Relaxed structures: Al5NAs3Sb

In Al5NAs3Sb, one Sb atom in 4 was replaced by Si or Bi. All runs used one cell of 40 atoms, in which the atoms and the lattice relaxed.

Al5NAs3Sb (P1), relaxed in PBEsol:
40
Lattice="-1.4624 -7.754 5.1997 1.4667 -7.7536 -5.1978 8.7518 -1.9415 5.2923" pbc="T T T"
Al 2.818 -9.692 -2.075
Al 2.817 -5.816 -2.076
Al 6.835 -9.695 -0.967
As 2.137 -11.631 -0.788
As 2.136 -7.754 -0.788
As 2.135 -3.877 -0.789
As 6.189 -11.634 0.383
As 6.188 -7.757 0.383
Al 3.812 -11.634 0.993
Al 3.811 -7.757 0.993
Al 3.809 -3.88 0.992
Sb 9.699 -11.631 1.385
Sb 9.698 -7.754 1.385
As 3.67 -13.572 2.44
As 3.669 -9.695 2.439
As 3.668 -5.819 2.439
As 3.667 -1.942 2.438
Al 7.333 -11.633 2.585
Al 7.332 -7.756 2.584
Al 1.353 -9.693 3.124
Al 1.352 -5.816 3.123
N 7.12 -13.571 3.462
N 7.119 -9.694 3.461
N 7.118 -5.817 3.461
Al 5.371 -13.572 4.232
Al 5.37 -9.695 4.232
Al 5.369 -5.818 4.231
As 0.671 -7.754 4.411
Al 8.42 -13.57 4.852
Al 8.419 -9.693 4.852
Al 8.418 -5.816 4.852
As 4.725 -11.634 5.582
As 4.724 -7.757 5.582
Al 2.346 -7.757 6.191
Sb 8.234 -11.631 6.584
Sb 8.233 -7.754 6.584
Al 5.869 -11.633 7.783
Al 5.868 -7.756 7.783
N 5.654 -9.694 8.66
Al 6.955 -9.693 10.051

Si substituting for Sb in Al5NAs3Sb (P1), 1 in 4, spin-polarized, relaxed in PBEsol:
40
Lattice="-1.4746 -7.5865 5.2473 1.4792 -7.5864 -5.2459 8.722 -1.8997 5.3117" pbc="T T T"
Al 2.725 -9.485 -2.279
Al 2.821 -5.687 -2.088
Al 6.811 -9.491 -0.992
As 2.145 -11.344 -0.813
As 2.145 -7.623 -0.817
As 2.106 -3.784 -0.774
As 6.185 -11.385 0.393
As 6.188 -7.578 0.384
Al 3.808 -11.373 0.976
Al 3.81 -7.598 0.969
Al 3.803 -3.787 0.987
Si 9.632 -11.379 1.425
Sb 9.68 -7.657 1.386
As 3.652 -13.275 2.451
Al 7.428 -11.382 2.531
As 3.667 -9.483 2.462
As 3.65 -5.701 2.454
As 3.622 -1.9 2.472
Al 7.317 -7.56 2.595
Al 1.362 -9.483 3.151
Al 1.341 -5.692 3.159
N 7.115 -13.317 3.466
N 7.117 -9.445 3.468
N 7.095 -5.662 3.481
Al 5.364 -13.281 4.228
Al 5.371 -9.482 4.242
Al 5.34 -5.692 4.254
As 0.626 -7.597 4.472
Al 8.422 -13.31 4.839
Al 8.425 -9.451 4.84
Al 8.366 -5.504 4.905
Al 8.36 -2.084 4.903
As 4.702 -11.385 5.608
As 4.704 -7.598 5.636
Al 2.325 -7.602 6.232
Sb 8.199 -11.38 6.633
Sb 8.201 -7.517 6.633
Al 5.814 -11.382 7.814
Al 5.836 -7.617 7.843
N 5.613 -9.516 8.727

Bi substituting for Sb in Al5NAs3Sb (P1), 1 in 4, relaxed in PBEsol:
40
Lattice="-1.4665 -7.7441 5.2152 1.472 -7.745 -5.2151 8.7638 -1.9393 5.3042" pbc="T T T"
Al 2.826 -5.815 -2.091
Al 2.874 -9.681 -2.019
Al 6.858 -9.683 -0.975
As 2.142 -11.627 -0.774
As 2.14 -7.734 -0.775
As 2.148 -3.876 -0.802
As 6.206 -11.619 0.383
As 6.192 -7.757 0.383
Al 3.827 -11.626 0.999
Al 3.817 -7.742 1.005
Al 3.819 -3.875 0.988
Bi 9.734 -11.619 1.403
Sb 9.705 -7.748 1.388
As 3.677 -13.561 2.449
As 3.671 -9.686 2.445
As 3.676 -5.802 2.447
As 3.69 -1.94 2.444
Al 7.306 -11.621 2.613
Al 7.328 -7.76 2.585
Al 7.336 -3.879 2.588
Al 1.352 -9.681 3.12
Al 1.359 -5.798 3.122
N 7.117 -13.569 3.473
N 7.115 -9.668 3.473
N 7.121 -5.825 3.45
Al 5.37 -13.566 4.25
Al 5.366 -9.676 4.245
Al 5.379 -5.81 4.24
As 0.685 -7.739 4.411
Al 8.44 -5.843 4.817
Al 8.427 -13.558 4.855
Al 8.425 -9.681 4.854
As 4.733 -11.62 5.595
As 4.725 -7.74 5.595
Al 2.348 -7.744 6.208
Sb 8.236 -11.619 6.596
Sb 8.237 -7.745 6.602
Al 5.861 -7.738 7.799
N 5.659 -9.662 8.667
Al 6.978 -9.649 10.033
